Relaxed structures: CuSe2

In CuSe2, one Cu atom in 8 was replaced by Fe, Co or Ni. All runs used one cell of 24 atoms, in which the atoms and the lattice relaxed.

Fe substituting for Cu in CuSe2 (Pa-3), 1 in 8, relaxed in PBEsol (VASP) (doubtful):
{"group": "R-3", "cell": {"a": 8.468, "c": 20.919}, "sites": [["Cu", "3b", 0, 0, 0.5], ["Cu", "9d", 0, 0.5, 0.5], ["Cu", "9e", 0, 0.5, 0], ["Fe", "3a", 0, 0, 0], ["Se", "6c", 0, 0, 0.1943], ["Se", "6c", 0, 0, 0.3077], ["Se", "18f", 0.0091, 0.7515, 0.5638], ["Se", "18f", 0.0175, 0.7743, 0.0616]]}

Co substituting for Cu in CuSe2 (Pa-3), 1 in 8, relaxed in PBEsol (VASP):
{"group": "R-3", "cell": {"a": 8.475, "c": 20.938}, "sites": [["Co", "3a", 0, 0, 0], ["Cu", "3b", 0, 0, 0.5], ["Cu", "9d", 0, 0.5, 0.5], ["Cu", "9e", 0, 0.5, 0], ["Se", "6c", 0, 0, 0.1944], ["Se", "6c", 0, 0, 0.3078], ["Se", "18f", 0.0106, 0.2584, 0.5639], ["Se", "18f", 0.0181, 0.2446, 0.0616]]}

Ni substituting for Cu in CuSe2 (Pa-3), 1 in 8, relaxed in PBEsol (VASP):
{"group": "R-3", "cell": {"a": 8.503, "c": 20.952}, "sites": [["Cu", "3b", 0, 0, 0.5], ["Cu", "9d", 0, 0.5, 0.5], ["Cu", "9e", 0, 0.5, 0], ["Ni", "3a", 0, 0, 0], ["Se", "6c", 0, 0, 0.1943], ["Se", "6c", 0, 0, 0.3075], ["Se", "18f", 0.0131, 0.7541, 0.564], ["Se", "18f", 0.0185, 0.7692, 0.0622]]}
